Relaxed structures: CdZn5O6

One point defect at a time was put into CdZn5O6: O vacancy (next to 1 Cd and 3 Zn); Zn vacancy (site 2 of 3). The perfect cell has 24 atoms. Its lattice was held, and the atoms relaxed.

A neutral O vacancy (next to 1 Cd and 3 Zn) in CdZn5O6 (C222), 24-atom cell, relaxed in r2SCAN:
23
Lattice="4.6447 0 4.6426 -4.6447 0 4.6426 2.3224 -6.9272 0" pbc="T T T"
O 1.221 -3.54 1.208
Zn 2.415 -4.669 2.305
Cd -2.299 -0.011 2.338
Zn 0.056 -2.393 2.354
O -1.13 -3.505 3.527
O 3.498 -3.479 3.463
O 1.13 -1.196 3.513
O 1.259 -5.656 3.593
Zn 4.664 -4.583 4.641
Zn 2.317 -2.351 4.601
Zn 4.586 -0.058 4.606
Zn 0.021 -4.594 4.715
Zn -2.297 -2.371 4.691
Zn 0.026 -0.013 4.661
O 3.415 -5.662 5.738
O 3.587 -1.314 5.741
O 1.163 -3.427 5.841
O -1.143 -1.172 5.766
Cd -0.289 -6.642 6.679
Zn 2.318 -4.584 6.985
Zn -0.045 -2.297 6.961
O 1.223 -5.733 8.189
O 1.094 -1.281 8.238

A neutral O vacancy (next to 1 Cd and 3 Zn) in CdZn5O6 (C222), 24-atom cell, relaxed in PBEsol:
23
Lattice="4.6355 0 4.6346 -4.6355 0 4.6346 2.3178 -6.9232 0" pbc="T T T"
O 1.219 -3.539 1.204
Zn 2.411 -4.669 2.299
Cd -2.294 -0.01 2.333
Zn 0.055 -2.391 2.35
O -1.13 -3.505 3.521
O 3.491 -3.478 3.456
O 1.129 -1.193 3.503
O 1.255 -5.656 3.585
Zn 4.654 -4.585 4.632
Zn 2.314 -2.347 4.592
Zn 4.587 -0.047 4.609
Zn 0.018 -4.596 4.708
Zn -2.293 -2.368 4.682
Zn 0.025 -0.016 4.652
O 3.408 -5.663 5.729
O 3.58 -1.31 5.732
O 1.159 -3.425 5.83
O -1.144 -1.168 5.759
Cd -0.287 -6.64 6.67
Zn -0.044 -2.293 6.949
Zn 2.312 -4.585 6.973
O 1.219 -5.733 8.173
O 1.093 -1.275 8.224

A neutral Zn vacancy (site 2 of 3) in CdZn5O6 (C222), 24-atom cell, spin-polarized, relaxed in r2SCAN:
23
Lattice="4.6447 0 4.6426 -4.6447 0 4.6426 2.3224 -6.9272 0" pbc="T T T"
O 1.143 -3.442 1.178
Zn 2.319 -4.508 2.33
Zn -0.027 -2.334 2.317
Cd 0.025 -6.92 2.41
O -1.342 -3.338 3.303
O 1.47 -5.776 3.469
O 3.506 -3.445 3.466
O 1.127 -1.313 3.542
Zn 4.64 -4.564 4.645
Zn -2.337 -2.377 4.64
Zn 0.082 -0.053 4.637
Zn 6.9 -6.917 4.654
Zn 2.328 -2.392 4.651
O 3.435 -5.703 5.733
O -1.054 -1.28 5.692
O 3.535 -1.248 5.706
O -1.434 -5.732 5.813
O 1.319 -3.349 5.981
Cd -0.02 -6.914 6.876
Zn 2.323 -4.655 6.959
Zn 0.018 -2.336 6.974
O 1.197 -5.684 8.187
O 1.039 -1.22 8.261

A neutral Zn vacancy (site 2 of 3) in CdZn5O6 (C222), 24-atom cell, spin-polarized, relaxed in PBEsol:
23
Lattice="4.6355 0 4.6346 -4.6355 0 4.6346 2.3178 -6.9232 0" pbc="T T T"
O 1.146 -3.44 1.184
Zn 2.305 -4.551 2.329
Zn -0.022 -2.335 2.332
Cd 0.024 -6.918 2.412
O -1.294 -3.345 3.336
O 1.418 -5.767 3.495
O 3.489 -3.454 3.456
O 1.134 -1.283 3.534
Zn 6.898 -6.915 4.64
Zn 4.635 -4.56 4.641
Zn -2.315 -2.385 4.631
Zn 2.307 -2.398 4.641
Zn 0.066 -0.032 4.629
O 3.431 -5.693 5.732
O -1.055 -1.269 5.693
O 3.529 -1.255 5.695
O -1.417 -5.729 5.775
O 1.287 -3.366 5.93
Cd -0.02 -6.879 6.85
Zn 0.019 -2.361 6.94
Zn 2.328 -4.605 6.95
O 1.206 -5.671 8.169
O 1.032 -1.241 8.235
